Relaxed structures: Li2AgIn

In Li2AgIn, one Ag atom in 8 was replaced by Ni or Cu. All runs used one cell of 32 atoms, in which the atoms and the lattice relaxed.

Ni substituting for Ag in Li2AgIn (F-43m), 1 in 8, relaxed in PBEsol (GPAW):
{"group": "F-43m", "cell": {"a": 12.883}, "sites": [["Ag", "4b", 0, 0, 0.5], ["Ag", "24g", 0.0018, 0.25, 0.25], ["In", "16e", 0.1173, 0.1173, 0.1173], ["In", "16e", 0.1255, 0.1255, 0.6255], ["Li", "4c", 0.25, 0.25, 0.25], ["Li", "4d", 0.25, 0.25, 0.75], ["Li", "16e", 0.1226, 0.1226, 0.8774], ["Li", "16e", 0.1249, 0.1249, 0.3751], ["Li", "24f", 0, 0, 0.2518], ["Ni", "4a", 0, 0, 0]]}

Ni substituting for Ag in Li2AgIn (F-43m), 1 in 8, relaxed in r2SCAN (VASP):
{"group": "F-43m", "cell": {"a": 12.977}, "sites": [["Ag", "4b", 0, 0, 0.5], ["Ag", "24g", 0.0018, 0.25, 0.25], ["In", "16e", 0.117, 0.117, 0.117], ["In", "16e", 0.1254, 0.1254, 0.6254], ["Li", "4c", 0.25, 0.25, 0.25], ["Li", "4d", 0.25, 0.25, 0.75], ["Li", "16e", 0.1224, 0.1224, 0.8776], ["Li", "16e", 0.1248, 0.1248, 0.3752], ["Li", "24f", 0, 0, 0.2515], ["Ni", "4a", 0, 0, 0]]}

Cu substituting for Ag in Li2AgIn (F-43m), 1 in 8, relaxed in PBEsol (GPAW):
{"group": "F-43m", "cell": {"a": 12.911}, "sites": [["Ag", "4b", 0, 0, 0.5], ["Ag", "24g", 0.0011, 0.25, 0.25], ["Cu", "4a", 0, 0, 0], ["In", "16e", 0.1209, 0.1209, 0.1209], ["In", "16e", 0.1255, 0.1255, 0.6255], ["Li", "4c", 0.25, 0.25, 0.25], ["Li", "4d", 0.25, 0.25, 0.75], ["Li", "16e", 0.1229, 0.1229, 0.8771], ["Li", "16e", 0.1254, 0.1254, 0.3746], ["Li", "24f", 0, 0, 0.2517]]}

Cu substituting for Ag in Li2AgIn (F-43m), 1 in 8, relaxed in r2SCAN (VASP):
{"group": "F-43m", "cell": {"a": 13.006}, "sites": [["Ag", "4b", 0, 0, 0.5], ["Ag", "24g", 0.0011, 0.25, 0.25], ["Cu", "4a", 0, 0, 0], ["In", "16e", 0.1207, 0.1207, 0.1207], ["In", "16e", 0.1255, 0.1255, 0.6255], ["Li", "4c", 0.25, 0.25, 0.25], ["Li", "4d", 0.25, 0.25, 0.75], ["Li", "16e", 0.1225, 0.1225, 0.8775], ["Li", "16e", 0.1258, 0.1258, 0.3742], ["Li", "24f", 0, 0, 0.2511]]}
